Relaxed structures: SnSiGe2

Biaxial strain was applied to SnSiGe2 in the (010) plane. Positive strain is tensile. Indices refer to the conventional cell of the ordered crystal (Fmm2). The atoms and the rest of the lattice relaxed, so that the only stress is the imposed one.

SnSiGe2 (Fmm2), relaxed in r2SCAN (VASP):
{"group": "Fmm2", "cell": {"a": 4.132, "b": 9.914, "c": 10.287}, "sites": [["Ge", "8c", 0, 0.1809, 0.0084], ["Si", "4a", 0, 0, 0.1675], ["Sn", "4a", 0, 0, 0.8156]]}

SnSiGe2 (Fmm2), relaxed in SOGGA (VASP):
{"group": "Fmm2", "cell": {"a": 4.112, "b": 9.845, "c": 10.242}, "sites": [["Ge", "8c", 0, 0.181, 0.0084], ["Si", "4a", 0, 0, 0.1676], ["Sn", "4a", 0, 0, 0.8157]]}

SnSiGe2 (Fmm2), +1.5% biaxial strain in the (010) plane, relaxed in r2SCAN (VASP):
{"group": "Fmm2", "cell": {"a": 4.194, "b": 9.793, "c": 10.441}, "sites": [["Ge", "8c", 0, 0.1808, 0.9917], ["Si", "4a", 0, 0, 0.8312], ["Sn", "4a", 0, 0, 0.1854]]}

SnSiGe2 (Fmm2), +1.5% biaxial strain in the (010) plane, relaxed in PBEsol (Quantum ESPRESSO):
{"group": "Fmm2", "cell": {"a": 4.189, "b": 9.727, "c": 10.426}, "sites": [["Ge", "8c", 0, 0.1808, 0.0082], ["Si", "4a", 0, 0, 0.1693], ["Sn", "4a", 0, 0, 0.8143]]}

SnSiGe2 (Fmm2), +1.5% biaxial strain in the (010) plane, relaxed in SOGGA (VASP):
{"group": "Fmm2", "cell": {"a": 4.173, "b": 9.682, "c": 10.394}, "sites": [["Ge", "8c", 0, 0.181, 0.9918], ["Si", "4a", 0, 0, 0.8306], ["Sn", "4a", 0, 0, 0.1857]]}

SnSiGe2 (Fmm2), +3% biaxial strain in the (010) plane, relaxed in r2SCAN (VASP):
{"group": "Fmm2", "cell": {"a": 4.256, "b": 9.657, "c": 10.596}, "sites": [["Ge", "8c", 0, 0.1808, 0.9918], ["Si", "4a", 0, 0, 0.8299], ["Sn", "4a", 0, 0, 0.1864]]}

SnSiGe2 (Fmm2), +3% biaxial strain in the (010) plane, relaxed in PBEsol (Quantum ESPRESSO):
{"group": "Fmm2", "cell": {"a": 4.251, "b": 9.579, "c": 10.58}, "sites": [["Ge", "8c", 0, 0.1808, 0.9919], ["Si", "4a", 0, 0, 0.8293], ["Sn", "4a", 0, 0, 0.1868]]}

SnSiGe2 (Fmm2), +3% biaxial strain in the (010) plane, relaxed in SOGGA (VASP):
{"group": "Fmm2", "cell": {"a": 4.235, "b": 9.523, "c": 10.547}, "sites": [["Ge", "8c", 0, 0.181, 0.008], ["Si", "4a", 0, 0, 0.1708], ["Sn", "4a", 0, 0, 0.8132]]}

SnSiGe2 (Fmm2), +4.5% biaxial strain in the (010) plane, relaxed in r2SCAN (VASP):
{"group": "Fmm2", "cell": {"a": 4.318, "b": 9.527, "c": 10.75}, "sites": [["Ge", "8c", 0, 0.1808, 0.9919], ["Si", "4a", 0, 0, 0.8289], ["Sn", "4a", 0, 0, 0.1872]]}

SnSiGe2 (Fmm2), +4.5% biaxial strain in the (010) plane, relaxed in PBEsol (Quantum ESPRESSO):
{"group": "Fmm2", "cell": {"a": 4.313, "b": 9.416, "c": 10.735}, "sites": [["Ge", "8c", 0, 0.181, 0.0079], ["Si", "4a", 0, 0, 0.1719], ["Sn", "4a", 0, 0, 0.8122]]}

SnSiGe2 (Fmm2), +4.5% biaxial strain in the (010) plane, relaxed in SOGGA (VASP):
{"group": "Fmm2", "cell": {"a": 4.296, "b": 9.34, "c": 10.701}, "sites": [["Ge", "8c", 0, 0.1812, 0.9921], ["Si", "4a", 0, 0, 0.8278], ["Sn", "4a", 0, 0, 0.188]]}

SnSiGe2 (Fmm2), +4.5% biaxial strain in the (010) plane, other dimensions held, relaxed in r2SCAN (VASP):
{"group": "Fmm2", "cell": {"a": 4.318, "b": 9.914, "c": 10.75}, "sites": [["Ge", "8c", 0, 0.1801, 0.9916], ["Si", "4a", 0, 0, 0.8309], ["Sn", "4a", 0, 0, 0.1858]]}

SnSiGe2 (Fmm2), +4.5% biaxial strain in the (010) plane, other dimensions held, relaxed in PBEsol (Quantum ESPRESSO):
{"group": "Fmm2", "cell": {"a": 4.313, "b": 9.88, "c": 10.735}, "sites": [["Ge", "8c", 0, 0.1801, 0.0083], ["Si", "4a", 0, 0, 0.1694], ["Sn", "4a", 0, 0, 0.8141]]}

SnSiGe2 (Fmm2), +4.5% biaxial strain in the (010) plane, other dimensions held, relaxed in SOGGA (VASP):
{"group": "Fmm2", "cell": {"a": 4.296, "b": 9.847, "c": 10.701}, "sites": [["Ge", "8c", 0, 0.1802, 0.9917], ["Si", "4a", 0, 0, 0.8306], ["Sn", "4a", 0, 0, 0.1859]]}
